Tetragonal Y2LaCu from first principles

This crystal was modelled from Ca2LaCu (P4mm) by replacing Ca by Y.

How was it computed?
The geometry is from r2SCAN (our DFT code, 500 eV cutoff) under symmetry constraints. Values from the hybrid HSE06 (our DFT code) follow a separate relaxation.

Computing times, on virtual CPUs of a shared AMD EPYC server
Method | k-points | One run
r2SCAN (our DFT code) | 11×11×4 | 38 s on 1 CPU
HSE06 (our DFT code) | 9×9×3 | 2.4 min on 2 CPUs
One run is the wall time to compute the 4-atom cell from scratch, at fixed geometry with those k-points, plus any analysis of its bands, orbitals and charges, which differs between methods.

The plasma energy is the unscreened one, from the bands' slopes on the Fermi surface, which was sampled on a fine grid of its own, and not on the k-mesh. It is not the plasmon's energy, which is shifted by transitions between bands. Among metals that have been measured, Drude fits to optical data mostly come within 10% of such values for simple and noble metals. They are up to about 40% lower for transition metals and their compounds, and lower still for strongly correlated ones. The mean over directions is a root mean square, and can be far from the value in any one direction: here the values in the basal plane and along c differ by a factor of up to 1.7. The product ρλ of resistivity and mean free path follows from the Fermi surface alone, which was sampled on a fine grid of its own, and not on the k-mesh. It assumes one mean free path λ for all electrons, and gives neither ρ nor λ by itself. The smaller it is, the less resistivity a thin film's or wire's surfaces add. As a guide to real films it is rough: among metals that have been measured, fits to resistivity against thickness match it for some, and are larger for most, at times tenfold. The mean over directions is a harmonic one, and can be far from the value in any one direction: here the values in the basal plane and along c differ by a factor of up to 2.4. HSE06 tends to make a metal's bands too wide and its moments too large, so a GGA is often nearer to measurement.

Where are the atoms?
The crystal is tetragonal (P4mm). Its primitive cell in fractional coordinates:
a, b, c = 3.578, 3.578, 8.977 Å; α, β, γ = 90°, 90°, 90°
Y 0 0 0.0058
Y 0.5 0.5 0.3032
Cu 0.5 0.5 0.8393
La 0 0 0.6203

What does the calculation predict?
Property | Method and value
Formation energy (eV/atom) | r2SCAN gives −0.045, HSE06 gives −0.057
Volume per atom (Å³) | r2SCAN gives 28.74, HSE06 gives 29.33
Drude plasma energy (mean over directions), in eV | r2SCAN gives 3.50
Resistivity times mean free path, ρλ (mean over directions), in 10⁻¹⁶ Ω m² | r2SCAN gives 12.9

It has no band gap in r2SCAN. It has none in HSE06 either. LDA in the program VASP disagrees on the volume per atom, giving 25.78 Å³.

What is known of its stability?
At 0 K, r2SCAN finds an imaginary vibration in a supercell of 128 atoms, which may only come from too few k-points, though PBEsol in our DFT code finds no imaginary vibration in a supercell of 128 atoms.